Magnetic moments of VCr3O6 (R3)

The starting structure is that of CrAl3O6 (R3), with Cr replaced by V, and Al replaced by Cr.

Method
VASP relaxed the atoms and the lattice in PBE+U, with PBE PAW potentials (O, V_pv, Cr_pv), a 520 eV cutoff, Gaussian smearing of 0.05 eV, U = 3.25 eV on V d, U = 3.7 eV on Cr d and 6×6×6 k-points along the computed cell's own vectors. r2SCAN was run once at that geometry, with no U, from the same starting spins. Its potential for Cr has the 3p shell in the core. The spins are collinear and spin–orbit coupling is left out, so no moment has an orbital part. An atom's moment is the part within a sphere round it, so the atoms' moments needn't add up to the cell's. In a test, such moments on V to Ni lay typically 0.2 to 0.4 μB from measured ordered moments. In a test, a search of spin orders like the one below ended with antiparallel spins for three in four known antiferromagnets, and with parallel ones for seven in eight ferromagnets.

Computing times, on virtual CPUs of a shared server
Method | k-points | Work | Runs | Total CPU time
PBE+U (VASP) | 6×6×6 | 1 cell of 10 atoms, relaxed | 6 | 25 min
r2SCAN (VASP) | 6×6×6 | 1 cell of 10 atoms, fixed geometry | 1 | 10 min
A total includes any relaxation, mostly from another method's geometry, and further runs for band edges, spin states, other properties or references, whose cells and meshes can differ.

The PBE+U formation energy is against the pure elements, each relaxed by the same method but with no U on V or Cr. It includes the fitted corrections of Wang et al. (2021) that the Materials Project uses: −0.687 eV for each O, −1.700 eV for each V and −1.999 eV for each Cr. In a test on known compounds, such values lay typically 0.05 eV per atom from measured enthalpies, and over 0.18 in one case of ten. It doesn't show whether the crystal is stable against other compounds.

Structure
The crystal is trigonal (R3). Its 10-atom cell in fractional coordinates:
a, b, c = 5.489, 5.489, 5.489 Å; α, β, γ = 55.15°, 55.15°, 55.15°
O 0.251 0.9459 0.5543
O 0.9459 0.5543 0.251
O 0.5543 0.251 0.9459
O 0.0512 0.4464 0.7558
O 0.4464 0.7558 0.0512
O 0.7558 0.0512 0.4464
V 0.3521 0.3521 0.3521
Cr 0.153 0.153 0.153
Cr 0.6522 0.6522 0.6522
Cr 0.8488 0.8488 0.8488

Spin moments in μB, in the same order of atoms:
PBE+U: 0.00 0.00 0.00 0.00 0.00 0.00 −1.86 2.91 2.92 −2.94
r2SCAN: 0.00 0.00 0.00 0.00 0.00 0.00 −1.77 2.82 2.83 −2.87

Results
Net spin moment of the 10-atom cell: PBE+U gives 1.00 μB, r2SCAN gives 1.00 μB
Formation energy: PBE+U gives −2.398 eV/atom
Volume: PBE+U gives 10.38 Å³ per atom

In PBE+U the state given has antiparallel spins that don't cancel, and a gap at the computed k-points. Its spins started with sizes of 3 μB on V and 4 μB on Cr. The crystal was first relaxed from a start with parallel spins, and two other patterns of signs were then tried at that geometry. The lower lay 10 meV per atom of Cr or V below the first state, so it was relaxed in its turn and is the one given. The first had parallel spins, with a net moment of 11.00 μB for this cell. An order that wasn't tried may lie lower. The relaxation kept the symmetry of the atoms and their starting spins. Any distortions of under 0.02 Å were then averaged out.